Cs2KZrOBr5 (I4mm)

This crystal was derived from Cs2KZrOF5 (I4mm) by replacing F by Br.

We optimised the atoms and lattice with plane-wave HSE06 in our DFT code, keeping the symmetry. We then ran G0W0@HSE06 (VASP) on the result. For comparison we relaxed it with r2SCAN (our DFT code).

Computing times, on virtual CPUs of a shared AMD EPYC server
Method | k-points | One run
HSE06 (our DFT code) | 5×5×5 | 2.2 min on 6 CPUs
r2SCAN (our DFT code) | 5×5×5 | 1.7 min on 1 CPU
mBEEF (VASP) | 5×5×5 | not given
r2SCAN+rVV10 (our DFT code) | 5×5×5 | 49 s on 1 CPU
RS-DDH (VASP) | 3×3×3 | not given
G0W0@HSE06 (VASP) | 2×2×2 | not given
evGW0@PBEsol (VASP) | 2×2×2 | not given
G0W0+BSE (VASP) | 4×4×4 | not given
One run is the wall time to compute the 10-atom cell from scratch, at fixed geometry with those k-points, plus any analysis of its bands, orbitals and charges, which differs between methods. One run of RS-DDH (VASP) leaves out the run for its permittivity. The time of a method with +BSE in its name includes its semilocal bands and screening, but not the run whose gap it borrows.

A machine-learned potential finds that this structure, once disturbed, distorts and gains at least 10 meV per atom. The G0W0@HSE06 gap is rough, as its basis and k-mesh aren't fully converged. The formation energy's elemental references include the Br2 molecule.

data_Cs2KZrOBr5
_symmetry_space_group_name_H-M 'I4mm'
_symmetry_Int_Tables_number 107
_cell_length_a 8.3
_cell_length_b 8.3
_cell_length_c 10.525
_cell_angle_alpha 90
_cell_angle_beta 90
_cell_angle_gamma 90
loop_
_atom_site_label
_atom_site_fract_x
_atom_site_fract_y
_atom_site_fract_z
O1 0 0 0.9527
Br1 0 0 0.5078
Br2 0.2698 0.2698 0.259
K1 0 0 0.2012
Zr1 0 0 0.7838
Cs1 0 0.5 0.4997

Band gap (eV): HSE06 gives 4.08, G0W0@HSE06 gives 5.90, r2SCAN gives 3.22
Formation energy (eV/atom): HSE06 gives −2.048, r2SCAN gives −2.196
Volume per atom (Å³): HSE06 gives 36.26, r2SCAN gives 35.43
Highest TO phonon at Γ (cm⁻¹): HSE06 gives 859, r2SCAN gives 838

In HSE06 the gap is nearly direct. The self-consistent evGW0@PBEsol in the program VASP gives a band gap of 5.97 eV. Excitons were added by the Bethe-Salpeter equation (G0W0+BSE, in VASP), on r2SCAN bands moved rigidly to the gap of G0W0@HSE06. In tests, such excitons' binding energies lay 10 to 90% above those of published calculations. The ions are held still. In a polar crystal their screening weakens the real binding, at times severalfold if it is well under 1 eV. The equation's k-mesh and limited bands can put its refractive index 5% off, or 10% near the absorption edge. Too narrow a borrowed gap puts the excitons too low by as much, and an index too high. In G0W0+BSE, the lowest direct exciton's binding energy is 1.56 eV and the mean refractive index at 589 nm is 1.69. The binding energy counts from the smallest direct gap, and that exciton is dark or weak.

At 0 K, HSE06 finds it unstable, with imaginary vibration at the zone centre (down to 28i cm⁻¹).